Relaxed structures: Ru3PtNi2

Films of Ru3PtNi2 with (100) faces were cut to different thicknesses. Each has the bulk's composition, and bare surfaces. Indices refer to the conventional cell of the ordered crystal (Pmma). On the tetragonal axes of the simpler crystal in which Ni and Pt aren't told apart, (100) is of the type {110}. The in-plane lattice was held at the bulk's, and all atoms relaxed.

Ru3PtNi2 (Pmma), relaxed in r2SCAN:
{"group": "Pmma", "cell": {"a": 3.721, "b": 3.765, "c": 11.045}, "sites": [["Ni", "2f", 0.25, 0.5, 0.2424], ["Ni", "2f", 0.25, 0.5, 0.921], ["Pt", "2f", 0.25, 0.5, 0.5899], ["Ru", "2e", 0.25, 0, 0.0815], ["Ru", "2e", 0.25, 0, 0.4108], ["Ru", "2e", 0.25, 0, 0.7613]]}

The (100) surface of Ru3PtNi2 (Pmma), 3.7 Å film, relaxed in r2SCAN:
12
Lattice="3.7648 0 0 0 11.0449 0 0 0 14.852" pbc="T T F"
Pt 1.882 4.583 6.377
Ni 1.882 0.871 6.59
Ru 0 2.701 6.559
Ru 0 6.509 6.686
Ni 1.882 8.339 6.695
Ru 0 10.112 6.678
Ru 0 0.933 8.174
Ni 1.882 2.706 8.158
Ru 0 4.536 8.166
Ru 0 8.344 8.293
Ni 1.882 10.174 8.262
Pt 1.882 6.462 8.475

The (100) surface of Ru3PtNi2 (Pmma), 3.7 Å film, relaxed in PBEsol:
12
Lattice="3.7474 0 0 0 11.0081 0 0 0 14.852" pbc="T T F"
Pt 1.874 4.561 6.419
Ni 1.874 0.872 6.6
Ru 0 2.695 6.568
Ru 0 6.48 6.657
Ni 1.874 8.315 6.686
Ru 0 10.084 6.665
Ru 0 0.924 8.187
Ni 1.874 2.693 8.166
Ru 0 4.528 8.195
Ru 0 8.313 8.284
Ni 1.874 10.136 8.252
Pt 1.874 6.447 8.433

The (100) surface of Ru3PtNi2 (Pmma), 5.6 Å film, relaxed in r2SCAN:
18
Lattice="3.7648 0 0 0 11.0449 0 0 0 16.7041" pbc="T T F"
Pt 1.882 4.536 6.489
Ru 0 6.493 6.509
Ru 0 2.666 6.588
Ru 0 10.142 6.605
Ni 1.882 0.884 6.655
Ni 1.882 8.375 6.663
Ru 0 0.894 8.352
Ni 1.882 2.671 8.352
Ru 0 4.518 8.352
Pt 1.882 6.501 8.352
Ru 0 8.386 8.352
Ni 1.882 10.165 8.352
Ni 1.882 0.884 10.049
Ni 1.882 8.375 10.041
Ru 0 2.666 10.116
Ru 0 10.142 10.099
Pt 1.882 4.536 10.216
Ru 0 6.493 10.196

The (100) surface of Ru3PtNi2 (Pmma), 5.6 Å film, relaxed in PBEsol:
18
Lattice="3.7474 0 0 0 11.0081 0 0 0 16.7041" pbc="T T F"
Pt 1.874 4.522 6.498
Ru 0 6.466 6.517
Ru 0 2.663 6.59
Ru 0 10.108 6.61
Ni 1.874 0.884 6.659
Ni 1.874 8.343 6.663
Ru 0 0.891 8.352
Ni 1.874 2.666 8.352
Ru 0 4.511 8.352
Pt 1.874 6.476 8.352
Ru 0 8.352 8.352
Ni 1.874 10.131 8.352
Ni 1.874 0.884 10.045
Ni 1.874 8.343 10.041
Ru 0 2.663 10.114
Ru 0 10.108 10.094
Pt 1.874 4.522 10.206
Ru 0 6.466 10.187

The (100) surface of Ru3PtNi2 (Pmma), 7.4 Å film, relaxed in r2SCAN:
24
Lattice="3.7648 0 0 0 11.0449 0 0 0 18.5561" pbc="T T F"
Pt 1.882 4.549 6.351
Ru 0 6.497 6.519
Ru 0 2.672 6.605
Ni 1.882 8.368 6.64
Ru 0 10.168 6.642
Ni 1.882 0.905 6.688
Ru 0 4.549 8.159
Ru 0 0.915 8.329
Ru 0 8.389 8.25
Ni 1.882 2.705 8.361
Pt 1.882 6.507 8.367
Ni 1.882 10.164 8.384
Ni 1.882 0.881 10.172
Pt 1.882 4.538 10.189
Ni 1.882 8.34 10.195
Ru 0 10.13 10.227
Ru 0 2.656 10.306
Ru 0 6.496 10.397
Ru 0 0.877 11.914
Ni 1.882 2.676 11.916
Ni 1.882 10.14 11.868
Ru 0 4.548 12.037
Ru 0 8.373 11.951
Pt 1.882 6.496 12.205

The (100) surface of Ru3PtNi2 (Pmma), 7.4 Å film, relaxed in PBEsol:
24
Lattice="3.7474 0 0 0 11.0081 0 0 0 18.5561" pbc="T T F"
Pt 1.874 4.534 6.392
Ru 0 6.477 6.525
Ru 0 2.664 6.611
Ni 1.874 8.342 6.646
Ru 0 10.128 6.649
Ni 1.874 0.899 6.691
Ru 0 4.537 8.197
Ru 0 0.912 8.327
Ru 0 8.35 8.269
Ni 1.874 2.697 8.365
Pt 1.874 6.48 8.361
Ni 1.874 10.129 8.388
Ni 1.874 0.879 10.169
Pt 1.874 4.528 10.196
Ni 1.874 8.311 10.191
Ru 0 10.096 10.229
Ru 0 2.658 10.288
Ru 0 6.471 10.359
Ru 0 0.88 11.907
Ni 1.874 2.666 11.91
Ru 0 8.344 11.946
Ni 1.874 10.109 11.865
Ru 0 4.531 12.031
Pt 1.874 6.474 12.164
